Relaxed structures: Ni3In

In Ni3In, one In atom in 6 was replaced by Ti or Au. All runs used one cell of 24 atoms, in which the atoms and the lattice relaxed.

Ti substituting for In in Ni3In (P63/mmc), 1 in 6, spin-polarized, relaxed in PBEsol:
{"group": "R32", "cell": {"a": 9.045, "c": 12.489}, "sites": [["In", "6c", 0, 0, 0.1662], ["In", "9d", 0, 0.3329, 0], ["Ni", "9d", 0, 0.8214, 0], ["Ni", "9e", 0, 0.5121, 0.5], ["Ni", "18f", 0.0013, 0.8287, 0.3362], ["Ni", "18f", 0.0068, 0.5114, 0.1666], ["Ti", "3b", 0, 0, 0.5]]}

Ti substituting for In in Ni3In (P63/mmc), 1 in 6, spin-polarized, relaxed in r2SCAN (doubtful):
{"group": "R32", "cell": {"a": 9.083, "c": 12.534}, "sites": [["In", "6c", 0, 0, 0.1662], ["In", "9d", 0, 0.3328, 0], ["Ni", "9d", 0, 0.8209, 0], ["Ni", "9e", 0, 0.5129, 0.5], ["Ni", "18f", 0.0013, 0.8282, 0.3362], ["Ni", "18f", 0.0068, 0.5119, 0.1666], ["Ti", "3b", 0, 0, 0.5]]}

Au substituting for In in Ni3In (P63/mmc), 1 in 6, spin-polarized, relaxed in PBEsol:
{"group": "R32", "cell": {"a": 9.082, "c": 12.523}, "sites": [["Au", "3b", 0, 0, 0.5], ["In", "6c", 0, 0, 0.1631], ["In", "9d", 0, 0.3323, 0], ["Ni", "9d", 0, 0.8179, 0], ["Ni", "9e", 0, 0.5107, 0.5], ["Ni", "18f", 0.0015, 0.8287, 0.3329], ["Ni", "18f", 0.0033, 0.5117, 0.1664]]}

Au substituting for In in Ni3In (P63/mmc), 1 in 6, spin-polarized, relaxed in r2SCAN (doubtful):
{"group": "R32", "cell": {"a": 9.137, "c": 12.558}, "sites": [["Au", "3a", 0, 0, 0], ["In", "6c", 0, 0, 0.3372], ["In", "9e", 0, 0.3324, 0.5], ["Ni", "9d", 0, 0.5106, 0], ["Ni", "9e", 0, 0.8169, 0.5], ["Ni", "18f", 0.0014, 0.8278, 0.8324], ["Ni", "18f", 0.003, 0.5127, 0.6664]]}
